Relaxed structures: SrZnSi

Films of SrZnSi with (11-20) faces were cut to different thicknesses. Each has the bulk's composition, and bare surfaces. The in-plane lattice was held at the bulk's, and all atoms relaxed.

SrZnSi (P63/mmc), relaxed in r2SCAN:
{"group": "P6_3/mmc", "cell": {"a": 4.271, "c": 9.052}, "sites": [["Si", "2d", "1/3", "2/3", 0.75], ["Sr", "2a", 0, 0, 0], ["Zn", "2c", "1/3", "2/3", 0.25]]}

SrZnSi (P63/mmc), relaxed in r2SCAN+D3(BJ):
{"group": "P6_3/mmc", "cell": {"a": 4.251, "c": 8.961}, "sites": [["Si", "2d", "1/3", "2/3", 0.75], ["Sr", "2a", 0, 0, 0], ["Zn", "2c", "1/3", "2/3", 0.25]]}

The (11-20) surface of SrZnSi (P63/mmc), 6.4 Å film, relaxed in r2SCAN:
18
Lattice="9.0531 0 0 0 7.397 0 0 0 17.2406" pbc="T T F"
Si 2.263 1.466 6.362
Sr 0 3.698 6.448
Sr 4.527 3.698 6.448
Si 6.79 5.931 6.362
Zn 6.79 0.843 6.734
Zn 2.263 6.554 6.734
Sr 0 0 8.62
Sr 4.527 0 8.62
Zn 2.263 2.355 8.62
Si 6.79 2.518 8.62
Si 2.263 4.879 8.62
Zn 6.79 5.042 8.62
Zn 6.79 0.843 10.507
Zn 2.263 6.554 10.507
Sr 0 3.698 10.793
Sr 4.527 3.698 10.793
Si 2.263 1.466 10.879
Si 6.79 5.931 10.879

The (11-20) surface of SrZnSi (P63/mmc), 6.4 Å film, relaxed in PBEsol:
18
Lattice="8.9169 0 0 0 7.3385 0 0 0 17.2406" pbc="T T F"
Si 2.229 1.439 6.37
Si 6.688 5.9 6.37
Sr 0 3.669 6.461
Sr 4.458 3.669 6.461
Zn 6.688 0.891 6.704
Zn 2.229 6.447 6.704
Sr 0 0 8.62
Sr 4.458 0 8.62
Zn 2.229 2.328 8.62
Si 6.688 2.518 8.62
Si 2.229 4.821 8.62
Zn 6.688 5.01 8.62
Zn 6.688 0.891 10.537
Zn 2.229 6.447 10.537
Sr 0 3.669 10.78
Sr 4.458 3.669 10.78
Si 2.229 1.439 10.871
Si 6.688 5.9 10.871

The (11-20) surface of SrZnSi (P63/mmc), 6.4 Å film, relaxed in r2SCAN+D3(BJ):
18
Lattice="8.9604 0 0 0 7.3627 0 0 0 17.2406" pbc="T T F"
Si 2.24 1.444 6.365
Sr 0 3.681 6.436
Sr 4.48 3.681 6.436
Si 6.72 5.919 6.365
Zn 6.72 0.866 6.724
Zn 2.24 6.497 6.724
Sr 0 0 8.62
Sr 4.48 0 8.62
Zn 2.24 2.341 8.62
Si 6.72 2.517 8.62
Si 2.24 4.846 8.62
Zn 6.72 5.021 8.62
Zn 6.72 0.866 10.517
Zn 2.24 6.497 10.517
Sr 0 3.681 10.805
Sr 4.48 3.681 10.805
Si 2.24 1.444 10.875
Si 6.72 5.919 10.875

The (11-20) surface of SrZnSi (P63/mmc), 8.5 Å film, relaxed in r2SCAN:
24
Lattice="9.0531 0 0 0 7.397 0 0 0 19.3609" pbc="T T F"
Sr 0 3.698 6.438
Sr 4.527 3.698 6.438
Si 2.263 1.426 6.471
Si 6.79 5.971 6.471
Zn 6.79 0.878 6.759
Zn 2.263 6.519 6.759
Si 6.79 2.492 8.538
Si 2.263 4.905 8.538
Zn 2.263 2.444 8.634
Zn 6.79 4.953 8.634
Sr 0 0 8.687
Sr 4.527 0 8.687
Zn 6.79 1.254 10.727
Sr 0 3.698 10.674
Sr 4.527 3.698 10.674
Zn 2.263 6.143 10.727
Si 2.263 1.207 10.823
Si 6.79 6.19 10.823
Zn 2.263 2.821 12.602
Zn 6.79 4.576 12.602
Sr 0 0 12.923
Sr 4.527 0 12.923
Si 6.79 2.273 12.89
Si 2.263 5.124 12.89

The (11-20) surface of SrZnSi (P63/mmc), 8.5 Å film, relaxed in PBEsol:
24
Lattice="8.9169 0 0 0 7.3385 0 0 0 19.3609" pbc="T T F"
Si 2.229 1.417 6.48
Sr 0 3.669 6.47
Sr 4.458 3.669 6.47
Si 6.688 5.921 6.48
Zn 6.688 0.89 6.751
Zn 2.229 6.448 6.751
Si 6.688 2.483 8.547
Si 2.229 4.855 8.547
Zn 2.229 2.414 8.648
Zn 6.688 4.924 8.648
Sr 0 0 8.693
Sr 4.458 0 8.693
Zn 6.688 1.255 10.713
Sr 0 3.669 10.668
Sr 4.458 3.669 10.668
Zn 2.229 6.083 10.713
Si 2.229 1.186 10.814
Si 6.688 6.152 10.814
Zn 2.229 2.779 12.61
Zn 6.688 4.559 12.61
Sr 0 0 12.891
Sr 4.458 0 12.891
Si 6.688 2.252 12.88
Si 2.229 5.087 12.88

The (11-20) surface of SrZnSi (P63/mmc), 8.5 Å film, relaxed in r2SCAN+D3(BJ):
24
Lattice="8.9604 0 0 0 7.3627 0 0 0 19.3609" pbc="T T F"
Sr 0 3.681 6.433
Sr 4.48 3.681 6.433
Si 2.24 1.412 6.471
Si 6.72 5.951 6.471
Zn 6.72 0.887 6.757
Zn 2.24 6.475 6.757
Si 6.72 2.486 8.544
Si 2.24 4.877 8.544
Zn 2.24 2.428 8.633
Zn 6.72 4.935 8.633
Sr 0 0 8.691
Sr 4.48 0 8.691
Zn 6.72 1.253 10.728
Sr 0 3.681 10.67
Sr 4.48 3.681 10.67
Zn 2.24 6.109 10.728
Si 2.24 1.196 10.817
Si 6.72 6.167 10.817
Zn 2.24 2.794 12.604
Zn 6.72 4.569 12.604
Sr 0 0 12.928
Sr 4.48 0 12.928
Si 6.72 2.27 12.889
Si 2.24 5.093 12.889
